Cubic IrAuIn2 from first principles

IrAuIn2 was modelled from IrRhIn2 (Fm-3m) by replacing Rh by Au.

How was it computed?
Structure relaxed by r2SCAN in our DFT code. Relaxed separately: PBEsol (our DFT code).

Computing times, on virtual CPUs of a shared AMD EPYC server
Method | k-points | One run
r2SCAN (our DFT code) | 10×10×10 | 23 s on 1 CPU
PBEsol (our DFT code) | 10×10×10 | 14 s on 1 CPU
TPSS (VASP) | 10×10×10 | not given
HSE06 (our DFT code) | 8×8×8 | 31 s on 4 CPUs
M06-SX (VASP) | 8×8×8 | not given
One run is the wall time to compute the 4-atom cell from scratch, at fixed geometry with those k-points, plus any analysis of its bands, orbitals and charges, which differs between methods. M06-SX (VASP) takes its exact exchange from every second k-point along each axis.

A machine-learned potential finds that this structure, once disturbed, distorts and gains at least 108 meV per atom. The plasma energy is the unscreened one, from the bands' slopes on the Fermi surface, which was sampled on a fine grid of its own, and not on the k-mesh. It is not the plasmon's energy, which is shifted by transitions between bands. Among metals that have been measured, Drude fits to optical data mostly come within 10% of such values for simple and noble metals. They are up to about 40% lower for transition metals and their compounds, and lower still for strongly correlated ones. Spin-orbit coupling can matter with Au and Ir: in tests on metals with 5d elements, it lowered the plasma energy by 5% typically and 17% at most. The product ρλ of resistivity and mean free path follows from the Fermi surface alone, which was sampled on a fine grid of its own, and not on the k-mesh. It assumes one mean free path λ for all electrons, and gives neither ρ nor λ by itself. The smaller it is, the less resistivity a thin film's or wire's surfaces add. As a guide to real films it is rough: among metals that have been measured, fits to resistivity against thickness match it for some, and are larger for most, at times tenfold. Spin-orbit coupling can matter with Au and Ir: in tests on W and Pt, it raised ρλ by 10 to 25%.

Where are the atoms?
The crystal is cubic (Fm-3m). Its primitive cell in extended XYZ format, in Å:
4
Lattice="0 3.3084 3.3084 3.3084 0 3.3084 3.3084 3.3084 0" pbc="T T T"
Au 0 0 0
In 1.654 1.654 1.654
In 4.963 4.963 4.963
Ir 3.308 3.308 3.308

What does the calculation predict?
Method | Formation energy (eV/atom) | Volume per atom (Å³) | Drude plasma energy (mean over directions), in eV | Resistivity times mean free path, ρλ (mean over directions), in 10⁻¹⁶ Ω m²
r2SCAN | −0.027 | 18.11 | 6.90 | 9.60
PBEsol | 0.019 | 17.82 | 6.75 | 9.28

It has no band gap in r2SCAN. It has none in HSE06 or M06-SX either.

What is known of its stability?
At 0 K, PBEsol finds almost no stiffness against one strain.